Relaxed structures: Ti2C

In Ti2C, one Ti atom in 32 was replaced by Ge or La. All runs used one cell of 48 atoms, in which the atoms and the lattice relaxed.

Ti2C (Fd-3m), relaxed in r2SCAN+SOC:
{"group": "Fd-3m", "origin": 2, "cell": {"a": 8.62}, "sites": [["C", "16d", 0, 0, 0.5], ["Ti", "32e", 0.0063, 0.0063, 0.7437]]}

Ge substituting for Ti in Ti2C (Fd-3m), 1 in 32, relaxed in r2SCAN:
{"group": "R3m", "cell": {"a": 12.171, "c": 14.899}, "sites": [["C", "3a", 0, 0, 0.6254], ["C", "9b", 0.001, 0.5005, 0.6241], ["C", "9b", 0.0829, 0.1659, 0.7927], ["C", "9b", 0.1668, 0.0834, 0.458], ["C", "18c", 0, 0.2505, 0.1244], ["Ge", "3a", 0, 0, 0.8787], ["Ti", "3a", 0, 0, 0.3808], ["Ti", "9b", 0, 0.5, 0.3809], ["Ti", "9b", 0.0004, 0.5002, 0.8687], ["Ti", "9b", 0.0794, 0.1587, 0.5398], ["Ti", "9b", 0.0871, 0.1741, 0.0429], ["Ti", "9b", 0.1574, 0.0787, 0.7119], ["Ti", "9b", 0.1751, 0.0875, 0.2055], ["Ti", "18c", 0.0073, 0.2536, 0.8728], ["Ti", "18c", 0.0875, 0.4124, 0.043]]}

Ge substituting for Ti in Ti2C (Fd-3m), 1 in 32, relaxed in PBEsol:
{"group": "R3m", "cell": {"a": 12.071, "c": 14.778}, "sites": [["C", "3a", 0, 0, 0.6254], ["C", "9b", 0.0008, 0.5004, 0.6242], ["C", "9b", 0.083, 0.166, 0.7925], ["C", "9b", 0.1668, 0.0834, 0.4581], ["C", "18c", 0.083, 0.4162, 0.7911], ["Ge", "3a", 0, 0, 0.8798], ["Ti", "3a", 0, 0, 0.3804], ["Ti", "9b", 0.0003, 0.5001, 0.3807], ["Ti", "9b", 0.0005, 0.5002, 0.869], ["Ti", "9b", 0.0796, 0.1592, 0.54], ["Ti", "9b", 0.0868, 0.1737, 0.0427], ["Ti", "9b", 0.158, 0.079, 0.7116], ["Ti", "9b", 0.1747, 0.0873, 0.2057], ["Ti", "18c", 0.0069, 0.2533, 0.8729], ["Ti", "18c", 0.0873, 0.4127, 0.0429]]}

Ge substituting for Ti in Ti2C (Fd-3m), 1 in 32, relaxed in r2SCAN+SOC:
{"group": "R3m", "cell": {"a": 12.171, "c": 14.898}, "sites": [["C", "3a", 0, 0, 0.6254], ["C", "9b", 0.001, 0.5005, 0.6241], ["C", "9b", 0.0829, 0.1659, 0.7927], ["C", "9b", 0.1668, 0.0834, 0.4581], ["C", "18c", 0, 0.2505, 0.1244], ["Ge", "3a", 0, 0, 0.8786], ["Ti", "3a", 0, 0, 0.3808], ["Ti", "9b", 0, 0.5, 0.3809], ["Ti", "9b", 0.0004, 0.5002, 0.8687], ["Ti", "9b", 0.0794, 0.1587, 0.5399], ["Ti", "9b", 0.0871, 0.1742, 0.043], ["Ti", "9b", 0.1574, 0.0787, 0.7119], ["Ti", "9b", 0.1751, 0.0876, 0.2054], ["Ti", "18c", 0.0073, 0.2537, 0.8728], ["Ti", "18c", 0.0876, 0.4124, 0.043]]}

La substituting for Ti in Ti2C (Fd-3m), 1 in 32, relaxed in r2SCAN:
{"group": "R3m", "cell": {"a": 12.297, "c": 14.959}, "sites": [["C", "3a", 0, 0, 0.6257], ["C", "9b", 0.0875, 0.175, 0.7875], ["C", "9b", 0.1661, 0.0831, 0.4583], ["C", "9b", 0.1675, 0.3349, 0.9571], ["C", "18c", 0.0017, 0.251, 0.1244], ["La", "3a", 0, 0, 0.9011], ["Ti", "3a", 0, 0, 0.3809], ["Ti", "9b", 0.0786, 0.1572, 0.5391], ["Ti", "9b", 0.0905, 0.1809, 0.0465], ["Ti", "9b", 0.157, 0.0785, 0.7123], ["Ti", "9b", 0.1674, 0.3348, 0.2025], ["Ti", "9b", 0.1696, 0.3392, 0.7121], ["Ti", "9b", 0.1741, 0.087, 0.2055], ["Ti", "18c", 0.0106, 0.2592, 0.8706], ["Ti", "18c", 0.0893, 0.4141, 0.0433]]}

La substituting for Ti in Ti2C (Fd-3m), 1 in 32, relaxed in PBEsol:
{"group": "R3m", "cell": {"a": 12.19, "c": 14.822}, "sites": [["C", "3a", 0, 0, 0.6258], ["C", "9b", 0.0871, 0.1742, 0.7881], ["C", "9b", 0.1661, 0.083, 0.4583], ["C", "9b", 0.1676, 0.3353, 0.9571], ["C", "18c", 0.0014, 0.2509, 0.1242], ["La", "3a", 0, 0, 0.9015], ["Ti", "3a", 0, 0, 0.3806], ["Ti", "9b", 0.0789, 0.1578, 0.5394], ["Ti", "9b", 0.0901, 0.1801, 0.0458], ["Ti", "9b", 0.1576, 0.0788, 0.7122], ["Ti", "9b", 0.1673, 0.3346, 0.2026], ["Ti", "9b", 0.1692, 0.3383, 0.7118], ["Ti", "9b", 0.1736, 0.0868, 0.2053], ["Ti", "18c", 0.0099, 0.2586, 0.8709], ["Ti", "18c", 0.0889, 0.4143, 0.0431]]}

La substituting for Ti in Ti2C (Fd-3m), 1 in 32, relaxed in r2SCAN+SOC:
{"group": "R3m", "cell": {"a": 12.297, "c": 14.958}, "sites": [["C", "3a", 0, 0, 0.6257], ["C", "9b", 0.0875, 0.175, 0.7875], ["C", "9b", 0.1661, 0.0831, 0.4583], ["C", "9b", 0.1675, 0.3349, 0.9571], ["C", "18c", 0.0017, 0.251, 0.1244], ["La", "3a", 0, 0, 0.901], ["Ti", "3a", 0, 0, 0.3809], ["Ti", "9b", 0.0786, 0.1572, 0.5391], ["Ti", "9b", 0.0905, 0.181, 0.0465], ["Ti", "9b", 0.157, 0.0785, 0.7124], ["Ti", "9b", 0.1674, 0.3348, 0.2025], ["Ti", "9b", 0.1696, 0.3391, 0.7121], ["Ti", "9b", 0.1741, 0.0871, 0.2055], ["Ti", "18c", 0.0106, 0.2592, 0.8706], ["Ti", "18c", 0.0894, 0.4141, 0.0433]]}
